Relaxed structures: TaS2

Hydrostatic pressure was applied to TaS2. The atoms and the lattice relaxed at each pressure.

TaS2 (R3m), at 0.5 GPa, relaxed in r2SCAN+D3(BJ) (VASP):
{"group": "R3m", "cell": {"a": 3.316, "c": 18.149}, "sites": [["S", "3a", 0, 0, 0.4146], ["S", "3a", 0, 0, 0.5857], ["Ta", "3a", 0, 0, 0.1667]]}

TaS2 (R3m), at 0.5 GPa, relaxed in rev-vdW-DF2 (VASP):
{"group": "R3m", "cell": {"a": 3.312, "c": 18.074}, "sites": [["S", "3a", 0, 0, 0.4133], ["S", "3a", 0, 0, 0.587], ["Ta", "3a", 0, 0, 0.1667]]}

TaS2 (R3m), at 0.5 GPa, relaxed in LDA (GPAW):
{"group": "R3m", "cell": {"a": 3.262, "c": 17.526}, "sites": [["S", "3a", 0, 0, 0.4112], ["S", "3a", 0, 0, 0.5884], ["Ta", "3a", 0, 0, 0.8334]]}

TaS2 (R3m), at 0.5 GPa, relaxed in r2SCAN+rVV10 (VASP):
{"group": "R3m", "cell": {"a": 3.321, "c": 18.236}, "sites": [["S", "3a", 0, 0, 0.4146], ["S", "3a", 0, 0, 0.5851], ["Ta", "3a", 0, 0, 0.8333]]}

TaS2 (R3m), at 1 GPa, relaxed in r2SCAN+D3(BJ) (VASP):
{"group": "R3m", "cell": {"a": 3.311, "c": 18.017}, "sites": [["S", "3a", 0, 0, 0.4137], ["S", "3a", 0, 0, 0.586], ["Ta", "3a", 0, 0, 0.8333]]}

TaS2 (R3m), at 1 GPa, relaxed in rev-vdW-DF2 (VASP):
{"group": "R3m", "cell": {"a": 3.307, "c": 17.944}, "sites": [["S", "3a", 0, 0, 0.4123], ["S", "3a", 0, 0, 0.5873], ["Ta", "3a", 0, 0, 0.8333]]}

TaS2 (R3m), at 1 GPa, relaxed in LDA (GPAW):
{"group": "R3m", "cell": {"a": 3.258, "c": 17.411}, "sites": [["S", "3a", 0, 0, 0.411], ["S", "3a", 0, 0, 0.5894], ["Ta", "3a", 0, 0, 0.1666]]}

TaS2 (R3m), at 1 GPa, relaxed in r2SCAN+rVV10 (VASP):
{"group": "R3m", "cell": {"a": 3.316, "c": 18.097}, "sites": [["S", "3a", 0, 0, 0.4139], ["S", "3a", 0, 0, 0.5858], ["Ta", "3a", 0, 0, 0.8333]]}

TaS2 (R3m), at 2 GPa, relaxed in r2SCAN+D3(BJ) (VASP):
{"group": "R3m", "cell": {"a": 3.301, "c": 17.798}, "sites": [["S", "3a", 0, 0, 0.4129], ["S", "3a", 0, 0, 0.5874], ["Ta", "3a", 0, 0, 0.1667]]}

TaS2 (R3m), at 2 GPa, relaxed in rev-vdW-DF2 (VASP):
{"group": "R3m", "cell": {"a": 3.297, "c": 17.722}, "sites": [["S", "3a", 0, 0, 0.4112], ["S", "3a", 0, 0, 0.5885], ["Ta", "3a", 0, 0, 0.8334]]}

TaS2 (R3m), at 2 GPa, relaxed in LDA (GPAW):
{"group": "R3m", "cell": {"a": 3.249, "c": 17.224}, "sites": [["S", "3a", 0, 0, 0.41], ["S", "3a", 0, 0, 0.5904], ["Ta", "3a", 0, 0, 0.1666]]}

TaS2 (R3m), at 2 GPa, relaxed in r2SCAN+rVV10 (VASP):
{"group": "R3m", "cell": {"a": 3.307, "c": 17.869}, "sites": [["S", "3a", 0, 0, 0.4131], ["S", "3a", 0, 0, 0.5872], ["Ta", "3a", 0, 0, 0.1667]]}
